Relaxed structures: HfTi3N2

A uniaxial stress strained HfTi3N2 along [001]. Positive strain is tensile. The atoms and the rest of the lattice relaxed, so that the only stress is the imposed one.

HfTi3N2 (P4mm), relaxed in r2SCAN+SOC:
{"group": "P4mm", "cell": {"a": 3.124, "c": 8.004}, "sites": [["Hf", "1a", 0, 0, 0.8716], ["N", "1a", 0, 0, 0.1409], ["N", "1b", 0.5, 0.5, 0.8649], ["Ti", "1a", 0, 0, 0.3922], ["Ti", "1b", 0.5, 0.5, 0.1306], ["Ti", "1b", 0.5, 0.5, 0.5998]]}

HfTi3N2 (P4mm), +0.75% uniaxial strain along [001], relaxed in r2SCAN:
{"group": "P4mm", "cell": {"a": 3.119, "c": 8.06}, "sites": [["Hf", "1a", 0, 0, 0.8725], ["N", "1a", 0, 0, 0.1409], ["N", "1b", 0.5, 0.5, 0.8649], ["Ti", "1a", 0, 0, 0.3915], ["Ti", "1b", 0.5, 0.5, 0.1301], ["Ti", "1b", 0.5, 0.5, 0.6001]]}

HfTi3N2 (P4mm), +0.75% uniaxial strain along [001], relaxed in PBEsol:
{"group": "P4mm", "cell": {"a": 3.094, "c": 8.041}, "sites": [["Hf", "1a", 0, 0, 0.873], ["N", "1a", 0, 0, 0.1417], ["N", "1b", 0.5, 0.5, 0.8644], ["Ti", "1a", 0, 0, 0.3915], ["Ti", "1b", 0.5, 0.5, 0.1284], ["Ti", "1b", 0.5, 0.5, 0.6011]]}

HfTi3N2 (P4mm), +0.75% uniaxial strain along [001], relaxed in r2SCAN+SOC:
{"group": "P4mm", "cell": {"a": 3.118, "c": 8.064}, "sites": [["Hf", "1a", 0, 0, 0.8727], ["N", "1a", 0, 0, 0.1409], ["N", "1b", 0.5, 0.5, 0.8648], ["Ti", "1a", 0, 0, 0.3914], ["Ti", "1b", 0.5, 0.5, 0.1299], ["Ti", "1b", 0.5, 0.5, 0.6003]]}

HfTi3N2 (P4mm), +0.75% uniaxial strain along [001], relaxed in HSE06:
{"group": "P4mm", "cell": {"a": 3.109, "c": 8.037}, "sites": [["Hf", "1a", 0, 0, 0.874], ["N", "1a", 0, 0, 0.1432], ["N", "1b", 0.5, 0.5, 0.8625], ["Ti", "1a", 0, 0, 0.3918], ["Ti", "1b", 0.5, 0.5, 0.1286], ["Ti", "1b", 0.5, 0.5, 0.5999]]}

HfTi3N2 (P4mm), +1.5% uniaxial strain along [001], relaxed in r2SCAN:
{"group": "P4mm", "cell": {"a": 3.114, "c": 8.12}, "sites": [["Hf", "1a", 0, 0, 0.8737], ["N", "1a", 0, 0, 0.1408], ["N", "1b", 0.5, 0.5, 0.8648], ["Ti", "1a", 0, 0, 0.3907], ["Ti", "1b", 0.5, 0.5, 0.1294], ["Ti", "1b", 0.5, 0.5, 0.6006]]}

HfTi3N2 (P4mm), +1.5% uniaxial strain along [001], relaxed in PBEsol:
{"group": "P4mm", "cell": {"a": 3.089, "c": 8.101}, "sites": [["Hf", "1a", 0, 0, 0.8742], ["N", "1a", 0, 0, 0.1416], ["N", "1b", 0.5, 0.5, 0.8643], ["Ti", "1a", 0, 0, 0.3906], ["Ti", "1b", 0.5, 0.5, 0.1277], ["Ti", "1b", 0.5, 0.5, 0.6016]]}

HfTi3N2 (P4mm), +1.5% uniaxial strain along [001], relaxed in r2SCAN+SOC:
{"group": "P4mm", "cell": {"a": 3.112, "c": 8.124}, "sites": [["Hf", "1a", 0, 0, 0.8739], ["N", "1a", 0, 0, 0.1408], ["N", "1b", 0.5, 0.5, 0.8648], ["Ti", "1a", 0, 0, 0.3906], ["Ti", "1b", 0.5, 0.5, 0.1293], ["Ti", "1b", 0.5, 0.5, 0.6008]]}

HfTi3N2 (P4mm), +1.5% uniaxial strain along [001], relaxed in HSE06:
{"group": "P4mm", "cell": {"a": 3.103, "c": 8.097}, "sites": [["Hf", "1a", 0, 0, 0.8751], ["N", "1a", 0, 0, 0.1432], ["N", "1b", 0.5, 0.5, 0.8624], ["Ti", "1a", 0, 0, 0.3911], ["Ti", "1b", 0.5, 0.5, 0.128], ["Ti", "1b", 0.5, 0.5, 0.6002]]}

HfTi3N2 (P4mm), +2.25% uniaxial strain along [001], relaxed in r2SCAN:
{"group": "P4mm", "cell": {"a": 3.108, "c": 8.18}, "sites": [["Hf", "1a", 0, 0, 0.8748], ["N", "1a", 0, 0, 0.1407], ["N", "1b", 0.5, 0.5, 0.8648], ["Ti", "1a", 0, 0, 0.3898], ["Ti", "1b", 0.5, 0.5, 0.1288], ["Ti", "1b", 0.5, 0.5, 0.601]]}

HfTi3N2 (P4mm), +2.25% uniaxial strain along [001], relaxed in PBEsol:
{"group": "P4mm", "cell": {"a": 3.083, "c": 8.161}, "sites": [["Hf", "1a", 0, 0, 0.8753], ["N", "1a", 0, 0, 0.1415], ["N", "1b", 0.5, 0.5, 0.8643], ["Ti", "1a", 0, 0, 0.3898], ["Ti", "1b", 0.5, 0.5, 0.1271], ["Ti", "1b", 0.5, 0.5, 0.6021]]}

HfTi3N2 (P4mm), +2.25% uniaxial strain along [001], relaxed in r2SCAN+SOC:
{"group": "P4mm", "cell": {"a": 3.106, "c": 8.184}, "sites": [["Hf", "1a", 0, 0, 0.875], ["N", "1a", 0, 0, 0.1406], ["N", "1b", 0.5, 0.5, 0.8647], ["Ti", "1a", 0, 0, 0.3897], ["Ti", "1b", 0.5, 0.5, 0.1287], ["Ti", "1b", 0.5, 0.5, 0.6012]]}

HfTi3N2 (P4mm), +2.25% uniaxial strain along [001], relaxed in HSE06:
{"group": "P4mm", "cell": {"a": 3.097, "c": 8.157}, "sites": [["Hf", "1a", 0, 0, 0.8763], ["N", "1a", 0, 0, 0.1431], ["N", "1b", 0.5, 0.5, 0.8622], ["Ti", "1a", 0, 0, 0.3903], ["Ti", "1b", 0.5, 0.5, 0.1275], ["Ti", "1b", 0.5, 0.5, 0.6005]]}

HfTi3N2 (P4mm), +2.25% uniaxial strain along [001], other dimensions held, relaxed in r2SCAN:
{"group": "P4mm", "cell": {"a": 3.125, "c": 8.18}, "sites": [["Hf", "1a", 0, 0, 0.8748], ["N", "1a", 0, 0, 0.1407], ["N", "1b", 0.5, 0.5, 0.8649], ["Ti", "1a", 0, 0, 0.3898], ["Ti", "1b", 0.5, 0.5, 0.1287], ["Ti", "1b", 0.5, 0.5, 0.6011]]}

HfTi3N2 (P4mm), +2.25% uniaxial strain along [001], other dimensions held, relaxed in PBEsol:
{"group": "P4mm", "cell": {"a": 3.1, "c": 8.161}, "sites": [["Hf", "1a", 0, 0, 0.8752], ["N", "1a", 0, 0, 0.1414], ["N", "1b", 0.5, 0.5, 0.8645], ["Ti", "1a", 0, 0, 0.3897], ["Ti", "1b", 0.5, 0.5, 0.127], ["Ti", "1b", 0.5, 0.5, 0.6022]]}

HfTi3N2 (P4mm), +2.25% uniaxial strain along [001], other dimensions held, relaxed in r2SCAN+SOC:
{"group": "P4mm", "cell": {"a": 3.124, "c": 8.184}, "sites": [["Hf", "1a", 0, 0, 0.875], ["N", "1a", 0, 0, 0.1406], ["N", "1b", 0.5, 0.5, 0.8649], ["Ti", "1a", 0, 0, 0.3897], ["Ti", "1b", 0.5, 0.5, 0.1286], ["Ti", "1b", 0.5, 0.5, 0.6013]]}

HfTi3N2 (P4mm), +2.25% uniaxial strain along [001], other dimensions held, relaxed in HSE06:
{"group": "P4mm", "cell": {"a": 3.115, "c": 8.157}, "sites": [["Hf", "1a", 0, 0, 0.8763], ["N", "1a", 0, 0, 0.1431], ["N", "1b", 0.5, 0.5, 0.8624], ["Ti", "1a", 0, 0, 0.3902], ["Ti", "1b", 0.5, 0.5, 0.1273], ["Ti", "1b", 0.5, 0.5, 0.6007]]}
